Relaxed structures: Cd5ZnSe5Te

In Cd5ZnSe5Te, one Cd atom in 10 (site 5 of 5) was replaced by Ga, Sb or Tl. All runs used one cell of 24 atoms, in which the atoms and the lattice relaxed.

Ga substituting for Cd (site 5 of 5) in Cd5ZnSe5Te (Pmm2), 1 in 10, spin-polarized, relaxed in r2SCAN:
24
Lattice="-4.3435 -4.3151 0 4.3435 -4.3151 0 0 4.3151 18.3474" pbc="T T T"
Cd 0 -4.315 0.015
Cd 0 0 0.015
Se -2.172 -4.32 1.536
Se 2.172 -4.31 1.536
Cd -2.172 -2.158 3.088
Cd 2.172 -2.158 3.1
Se 0.003 -6.473 4.63
Se -0.003 -2.158 4.63
Zn 0 -4.315 5.929
Zn 0 0 5.929
Te -2.172 -4.32 7.431
Te 2.172 -4.31 7.431
Cd -2.172 -2.158 9.209
Cd 2.172 -2.158 9.226
Se -0.007 -2.158 10.764
Se 0.007 2.158 10.764
Cd 0 -4.315 12.306
Cd 0 0 12.306
Se 2.172 -0.07 13.867
Se -2.172 0.07 13.867
Cd -2.172 -2.158 15.336
Ga 2.172 -2.158 15.341
Se 0.061 -2.158 16.781
Se -0.061 2.158 16.781

Ga substituting for Cd (site 5 of 5) in Cd5ZnSe5Te (Pmm2), 1 in 10, spin-polarized, relaxed in PBEsol:
24
Lattice="-4.3042 -4.2849 0 4.3042 -4.2849 0 0 4.2849 18.1914" pbc="T T T"
Cd 0 -4.285 0.015
Cd 0 0 0.015
Se -2.152 -4.295 1.521
Se 2.152 -4.275 1.521
Cd -2.152 -2.142 3.054
Cd 2.152 -2.142 3.077
Se 0.006 -6.427 4.591
Se -0.006 -2.142 4.591
Zn 0 -4.285 5.879
Zn 0 0 5.879
Te -2.152 -4.292 7.375
Te 2.152 -4.278 7.375
Cd -2.152 -2.142 9.128
Cd 2.152 -2.142 9.152
Se -0.01 -2.142 10.675
Se 0.01 2.142 10.675
Cd 0 -4.285 12.197
Cd 0 0 12.197
Se 2.152 -0.067 13.752
Se -2.152 0.067 13.752
Cd -2.152 -2.142 15.204
Ga 2.152 -2.142 15.201
Se 0.068 -2.142 16.639
Se -0.068 2.142 16.639

Sb substituting for Cd (site 5 of 5) in Cd5ZnSe5Te (Pmm2), 1 in 10, relaxed in r2SCAN:
24
Lattice="-4.3594 -4.3052 0 4.3594 -4.3052 0 0 4.3052 18.7774" pbc="T T T"
Cd 0 -4.305 0.163
Cd 0 0 0.163
Se -2.18 -4.269 1.672
Se 2.18 -4.342 1.672
Cd 2.18 -2.153 3.201
Cd -2.18 -2.153 3.285
Se -0.02 -6.458 4.76
Se 0.02 -2.153 4.76
Zn 0 -4.305 6.07
Zn 0 0 6.07
Te -2.18 -4.299 7.557
Te 2.18 -4.312 7.557
Cd 2.18 -2.153 9.349
Cd -2.18 -2.153 9.366
Se 0.004 -2.153 10.884
Se -0.004 2.153 10.884
Cd 0 -4.305 12.433
Cd 0 0 12.433
Se -2.18 0.048 13.982
Se 2.18 -0.048 13.982
Cd -2.18 -2.153 15.432
Sb 2.18 -2.153 16.107
Se -0.276 -2.153 17.384
Se 0.276 2.153 17.384

Sb substituting for Cd (site 5 of 5) in Cd5ZnSe5Te (Pmm2), 1 in 10, relaxed in PBEsol:
24
Lattice="-4.3287 -4.2774 0 4.3287 -4.2774 0 0 4.2774 18.5912" pbc="T T T"
Cd 0 -4.277 0.164
Cd 0 0 0.164
Se 2.164 -4.309 1.651
Se -2.164 -4.245 1.651
Cd -2.164 -2.139 3.247
Cd 2.164 -2.139 3.17
Se -0.019 -6.416 4.712
Se 0.019 -2.139 4.712
Zn 0 -4.277 6.011
Zn 0 0 6.011
Te -2.164 -4.266 7.488
Te 2.164 -4.289 7.488
Cd 2.164 -2.139 9.249
Cd -2.164 -2.139 9.283
Se 0.01 -2.139 10.781
Se -0.01 2.139 10.781
Cd 0 -4.277 12.312
Cd 0 0 12.312
Se -2.164 0.03 13.861
Se 2.164 -0.03 13.861
Cd -2.164 -2.139 15.327
Sb 2.164 -2.139 15.857
Se -0.248 -2.139 17.205
Se 0.248 2.139 17.205

Tl substituting for Cd (site 5 of 5) in Cd5ZnSe5Te (Pmm2), 1 in 10, relaxed in r2SCAN:
24
Lattice="-4.3664 -4.3404 0 4.3664 -4.3404 0 0 4.3404 18.5951" pbc="T T T"
Cd 0 -4.34 0.148
Cd 0 0 0.148
Se 2.183 -4.366 1.662
Se -2.183 -4.315 1.662
Cd -2.183 -2.17 3.232
Cd 2.183 -2.17 3.168
Se -0.016 -6.511 4.725
Se 0.016 -2.17 4.725
Zn 0 -4.34 6.012
Zn 0 0 6.012
Te 2.183 -4.355 7.5
Te -2.183 -4.326 7.5
Cd 2.183 -2.17 9.25
Cd -2.183 -2.17 9.3
Se 0.019 -2.17 10.803
Se -0.019 2.17 10.803
Cd 0 -4.34 12.338
Cd 0 0 12.338
Se -2.183 -0.095 13.858
Se 2.183 0.095 13.858
Cd -2.183 -2.17 15.5
Tl 2.183 -2.17 15.588
Se -0.152 -2.17 17.207
Se 0.152 2.17 17.207

Tl substituting for Cd (site 5 of 5) in Cd5ZnSe5Te (Pmm2), 1 in 10, relaxed in PBEsol:
24
Lattice="-4.3303 -4.3083 0 4.3303 -4.3083 0 0 4.3083 18.4199" pbc="T T T"
Cd 0 -4.308 0.142
Cd 0 0 0.142
Se -2.165 -4.286 1.642
Se 2.165 -4.33 1.642
Cd 2.165 -2.154 3.139
Cd -2.165 -2.154 3.195
Se -0.014 -6.462 4.68
Se 0.014 -2.154 4.68
Zn 0 -4.308 5.957
Zn 0 0 5.957
Te -2.165 -4.293 7.436
Te 2.165 -4.323 7.436
Cd -2.165 -2.154 9.217
Cd 2.165 -2.154 9.165
Se 0.02 -2.154 10.706
Se -0.02 2.154 10.706
Cd 0 -4.308 12.224
Cd 0 0 12.224
Se -2.165 -0.101 13.733
Se 2.165 0.101 13.733
Cd -2.165 -2.154 15.373
Tl 2.165 -2.154 15.416
Se -0.129 -2.154 17.038
Se 0.129 2.154 17.038
